Relaxed structures: Ni3GeTe2

A second layer was laid on a sheet of Ni3GeTe2, in different stackings. The atoms and the in-plane lattice relaxed, and the threefold axis kept the layers from sliding.

A sheet of Ni3GeTe2, relaxed in r2SCAN+D3(BJ) (our DFT code):
6
Lattice="3.8978 0 0 -1.9489 3.3756 0 0 0 18.2473" pbc="T T F"
Te 0 2.25 6.547
Ni 0 0 7.784
Ge 1.949 1.125 9.124
Ni 0 2.25 9.124
Ni 0 0 10.464
Te 0 2.25 11.7

A sheet of Ni3GeTe2, relaxed in rVV10 (our DFT code):
6
Lattice="3.981 0 0 -1.9905 3.4477 0 0 0 18.2473" pbc="T T F"
Te 0 2.298 6.494
Ni 0 0 7.753
Ge 1.991 1.149 9.124
Ni 0 2.298 9.124
Ni 0 0 10.495
Te 0 2.298 11.753

A sheet of Ni3GeTe2, relaxed in r2SCAN+rVV10 (our DFT code):
6
Lattice="3.8979 0 0 -1.949 3.3757 0 0 0 18.2473" pbc="T T F"
Te 0 2.25 6.551
Ni 0 0 7.791
Ge 1.949 1.125 9.124
Ni 0 2.25 9.124
Ni 0 0 10.456
Te 0 2.25 11.697

A sheet of Ni3GeTe2, relaxed in LDA (CP2K):
6
Lattice="3.8483 0 0 -1.9242 3.3327 0 0 0 18.2473" pbc="T T F"
Te 0 2.222 6.544
Ni 0 0 7.839
Ge 1.924 1.111 9.124
Ni 0 2.222 9.124
Ni 0 0 10.408
Te 0 2.222 11.704

A sheet of Ni3GeTe2, two layers, parallel, Te over Ge, relaxed in r2SCAN+D3(BJ) (our DFT code):
12
Lattice="3.8979 0 0 -1.9489 3.3756 0 0 0 26.5177" pbc="T T F"
Te 0 0 6.56
Ni 1.949 1.125 7.797
Ni 0 0 9.115
Ge 0 2.25 9.153
Ni 1.949 1.125 10.473
Te 0 0 11.704
Te 0 2.25 14.811
Ni 0 0 16.045
Ge 1.949 1.125 17.367
Ni 0 2.25 17.405
Ni 0 0 18.719
Te 0 2.25 19.956

A sheet of Ni3GeTe2, two layers, parallel, Te over Ge, relaxed in rVV10 (our DFT code):
12
Lattice="3.9837 0 0 -1.9918 3.45 0 0 0 26.5177" pbc="T T F"
Te 0 0 6.445
Ni 1.992 1.15 7.704
Ni 0 0 9.048
Ge 0 2.3 9.096
Ni 1.992 1.15 10.44
Te 0 0 11.699
Te 0 2.3 14.814
Ni 0 0 16.079
Ge 1.992 1.15 17.423
Ni 0 2.3 17.473
Ni 0 0 18.813
Te 0 2.3 20.073

A sheet of Ni3GeTe2, two layers, parallel, Te over Ge, relaxed in r2SCAN+rVV10 (our DFT code):
12
Lattice="3.8996 0 0 -1.9498 3.3772 0 0 0 26.5177" pbc="T T F"
Te 0 0 6.541
Ni 1.95 1.126 7.782
Ni 0 0 9.094
Ge 0 2.251 9.126
Ni 1.95 1.126 10.444
Te 0 0 11.681
Te 0 2.251 14.833
Ni 0 0 16.075
Ge 1.95 1.126 17.393
Ni 0 2.251 17.426
Ni 0 0 18.735
Te 0 2.251 19.976

A sheet of Ni3GeTe2, two layers, parallel, Te over Ge, relaxed in LDA (CP2K):
12
Lattice="3.8518 0 0 -1.9259 3.3358 0 0 0 26.5177" pbc="T T F"
Te 0 0 6.611
Ni 1.926 1.112 7.91
Ni 0 0 9.169
Ge 0 2.224 9.195
Ni 1.926 1.112 10.475
Te 0 0 11.763
Te 0 2.224 14.751
Ni 0 0 16.045
Ge 1.926 1.112 17.32
Ni 0 2.224 17.353
Ni 0 0 18.607
Te 0 2.224 19.907

A sheet of Ni3GeTe2, two layers, parallel, Te over Te, relaxed in r2SCAN+D3(BJ) (our DFT code):
12
Lattice="3.9003 0 0 -1.9501 3.3777 0 0 0 27.2177" pbc="T T F"
Te 0 0 6.653
Ni 1.95 1.126 7.888
Ni 0 0 9.206
Ge 0 2.252 9.232
Ni 1.95 1.126 10.566
Te 0 0 11.788
Te 0 0 15.429
Ni 1.95 1.126 16.651
Ni 0 0 18.011
Ge 0 2.252 17.986
Ni 1.95 1.126 19.33
Te 0 0 20.564

A sheet of Ni3GeTe2, two layers, parallel, Te over Te, relaxed in rVV10 (our DFT code):
12
Lattice="3.9848 0 0 -1.9924 3.4509 0 0 0 27.2177" pbc="T T F"
Te 0 0 6.549
Ni 1.992 1.15 7.808
Ni 0 0 9.151
Ge 0 2.301 9.19
Ni 1.992 1.15 10.544
Te 0 0 11.798
Te 0 0 15.419
Ni 1.992 1.15 16.674
Ge 0 2.301 18.028
Ni 0 0 18.066
Ni 1.992 1.15 19.41
Te 0 0 20.668

A sheet of Ni3GeTe2, two layers, parallel, Te over Te, relaxed in r2SCAN+rVV10 (our DFT code):
12
Lattice="3.9016 0 0 -1.9508 3.3789 0 0 0 27.2177" pbc="T T F"
Te 0 0 6.635
Ni 1.951 1.126 7.875
Ni 0 0 9.186
Ge 0 2.253 9.209
Ni 1.951 1.126 10.537
Te 0 0 11.768
Te 0 0 15.45
Ni 1.951 1.126 16.681
Ni 0 0 18.031
Ge 0 2.253 18.009
Ni 1.951 1.126 19.343
Te 0 0 20.583

A sheet of Ni3GeTe2, two layers, parallel, Te over Te, relaxed in LDA (CP2K):
12
Lattice="3.8555 0 0 -1.9278 3.339 0 0 0 27.2177" pbc="T T F"
Te 0 0 6.691
Ni 1.928 1.113 7.988
Ni 0 0 9.246
Ge 0 2.226 9.265
Ni 1.928 1.113 10.55
Te 0 0 11.831
Te 0 0 15.387
Ni 1.928 1.113 16.667
Ni 0 0 17.971
Ge 0 2.226 17.953
Ni 1.928 1.113 19.23
Te 0 0 20.527

A sheet of Ni3GeTe2, two layers, turned 180°, Te over Ge, relaxed in r2SCAN+D3(BJ) (our DFT code):
12
Lattice="3.8999 0 0 -1.9499 3.3774 0 0 0 26.5177" pbc="T T F"
Te 0 0 6.617
Ni 1.95 1.126 7.855
Ni 0 0 9.17
Ge 0 2.252 9.199
Ni 1.95 1.126 10.534
Te 0 0 11.757
Te 0 2.252 14.76
Ni 1.95 1.126 15.984
Ge 0 0 17.318
Ni 0 2.252 17.348
Ni 1.95 1.126 18.663
Te 0 2.252 19.901

A sheet of Ni3GeTe2, two layers, turned 180°, Te over Ge, relaxed in rVV10 (our DFT code):
12
Lattice="3.9861 0 0 -1.9931 3.4521 0 0 0 26.5177" pbc="T T F"
Te 0 0 6.497
Ni 1.993 1.151 7.757
Ni 0 0 9.098
Ge 0 2.301 9.138
Ni 1.993 1.151 10.496
Te 0 0 11.748
Te 0 2.301 14.769
Ni 1.993 1.151 16.021
Ge 0 0 17.379
Ni 0 2.301 17.419
Ni 1.993 1.151 18.761
Te 0 2.301 20.021

A sheet of Ni3GeTe2, two layers, turned 180°, Te over Ge, relaxed in r2SCAN+rVV10 (our DFT code):
12
Lattice="3.9016 0 0 -1.9508 3.3789 0 0 0 26.5177" pbc="T T F"
Te 0 0 6.595
Ni 1.951 1.126 7.838
Ni 0 0 9.147
Ge 0 2.253 9.172
Ni 1.951 1.126 10.502
Te 0 0 11.733
Te 0 2.253 14.785
Ni 1.951 1.126 16.015
Ge 0 0 17.346
Ni 0 2.253 17.37
Ni 1.951 1.126 18.68
Te 0 2.253 19.923

A sheet of Ni3GeTe2, two layers, turned 180°, Te over Ge, relaxed in LDA (CP2K):
12
Lattice="3.8548 0 0 -1.9274 3.3383 0 0 0 26.5177" pbc="T T F"
Te 0 0 6.668
Ni 1.927 1.113 7.97
Ni 0 0 9.225
Ge 0 2.226 9.242
Ni 1.927 1.113 10.537
Te 0 0 11.817
Te 0 2.226 14.701
Ni 1.927 1.113 15.981
Ge 0 0 17.275
Ni 0 2.226 17.293
Ni 1.927 1.113 18.548
Te 0 2.226 19.85

A sheet of Ni3GeTe2, two layers, turned 180°, Te over Te, relaxed in r2SCAN+D3(BJ) (our DFT code):
12
Lattice="3.9002 0 0 -1.9501 3.3777 0 0 0 27.2177" pbc="T T F"
Te 0 0 6.657
Ni 1.95 1.126 7.89
Ni 0 0 9.209
Ge 0 2.252 9.237
Ni 1.95 1.126 10.569
Te 0 0 11.791
Te 0 0 15.426
Ni 0 2.252 16.648
Ni 0 0 18.009
Ge 1.95 1.126 17.98
Ni 0 2.252 19.327
Te 0 0 20.561

A sheet of Ni3GeTe2, two layers, turned 180°, Te over Te, relaxed in rVV10 (our DFT code):
12
Lattice="3.9847 0 0 -1.9923 3.4508 0 0 0 27.2177" pbc="T T F"
Te 0 0 6.549
Ni 1.992 1.15 7.806
Ni 0 0 9.15
Ge 0 2.301 9.192
Ni 1.992 1.15 10.543
Te 0 0 11.797
Te 0 0 15.421
Ni 0 2.301 16.675
Ge 1.992 1.15 18.026
Ni 0 0 18.068
Ni 0 2.301 19.412
Te 0 0 20.669

A sheet of Ni3GeTe2, two layers, turned 180°, Te over Te, relaxed in r2SCAN+rVV10 (our DFT code):
12
Lattice="3.9015 0 0 -1.9508 3.3788 0 0 0 27.2177" pbc="T T F"
Te 0 0 6.638
Ni 1.951 1.126 7.877
Ni 0 0 9.189
Ge 0 2.253 9.214
Ni 1.951 1.126 10.54
Te 0 0 11.771
Te 0 0 15.447
Ni 0 2.253 16.678
Ni 0 0 18.029
Ge 1.951 1.126 18.004
Ni 0 2.253 19.341
Te 0 0 20.58

A sheet of Ni3GeTe2, two layers, turned 180°, Te over Te, relaxed in LDA (CP2K):
12
Lattice="3.8554 0 0 -1.9277 3.3388 0 0 0 27.2177" pbc="T T F"
Te 0 0 6.689
Ni 1.928 1.113 7.986
Ni 0 0 9.244
Ge 0 2.226 9.265
Ni 1.928 1.113 10.549
Te 0 0 11.829
Te 0 0 15.389
Ni 0 2.226 16.669
Ni 0 0 17.973
Ge 1.928 1.113 17.952
Ni 0 2.226 19.232
Te 0 0 20.528
